Relaxed structures: Se

One point defect at a time was put into pure Se: Se vacancy; H interstitial; Cu interstitial. The perfect cell has 27 atoms. Its lattice was held, and the atoms relaxed.

A neutral H interstitial in Se (P3221), 27-atom cell, spin-polarized, relaxed in PBE+D3(BJ) (Quantum ESPRESSO):
28
Lattice="0 7.0333 5.131 -6.091 3.5167 -5.131 -6.091 -3.5167 5.131" pbc="T T T"
Se -6.688 4.455 -3.492
Se -5.135 3.616 -1.838
Se -2.636 2.722 -0.02
Se -4.634 6.199 0.002
Se -6.747 2.639 0.133
Se -8.369 0.979 1.643
Se -4.591 0.932 1.738
Se -10.681 4.443 1.719
Se -6.666 4.41 1.747
Se -2.599 4.457 1.707
Se -8.646 7.975 1.696
Se -4.631 7.974 1.696
H -9.938 0.507 2.384
Se -3.027 0.05 3.441
Se -5.12 3.568 3.447
Se -1.082 3.561 3.396
Se -7.09 7.124 3.381
Se -3.112 7.116 3.412
Se -7.053 -0.014 3.492
Se -9.179 3.592 3.452
Se -2.571 2.702 5.132
Se -8.582 6.212 5.093
Se -4.601 6.239 5.139
Se -0.561 6.21 5.083
Se -4.564 -0.824 5.153
Se -6.62 2.692 5.152
Se -6.616 4.447 6.844
Se -5.111 3.568 8.545

A neutral Cu interstitial in Se (P3221), 27-atom cell, relaxed in PBE+D3(BJ) (Quantum ESPRESSO):
28
Lattice="0 7.0333 5.131 -6.091 3.5167 -5.131 -6.091 -3.5167 5.131" pbc="T T T"
Se -6.834 4.302 -3.484
Se -5.063 3.65 -1.994
Se -6.594 2.618 0.041
Se -2.745 2.661 0.026
Se -4.695 6.241 0.043
Se -10.653 2.83 0.137
Se -7.886 0.78 1.571
Se -6.624 4.373 1.687
Se -2.653 4.422 1.717
Se -8.655 7.883 1.699
Se -4.517 0.771 1.823
Se -4.653 7.993 1.761
Cu -9.848 1.806 2.164
Se -7.09 6.999 3.344
Se -5.116 3.529 3.426
Se -1.122 3.503 3.381
Se -3.128 7.068 3.445
Se -2.87 -0.043 3.462
Se -9.334 3.746 3.488
Se -7.045 -0.27 3.676
Se -2.601 2.619 5.113
Se -6.655 2.652 5.113
Se -8.607 6.107 5.066
Se -0.642 6.067 5.09
Se -4.593 6.146 5.182
Se -6.682 4.391 6.849
Se -4.769 1.185 6.861
Se -5.177 3.523 8.589
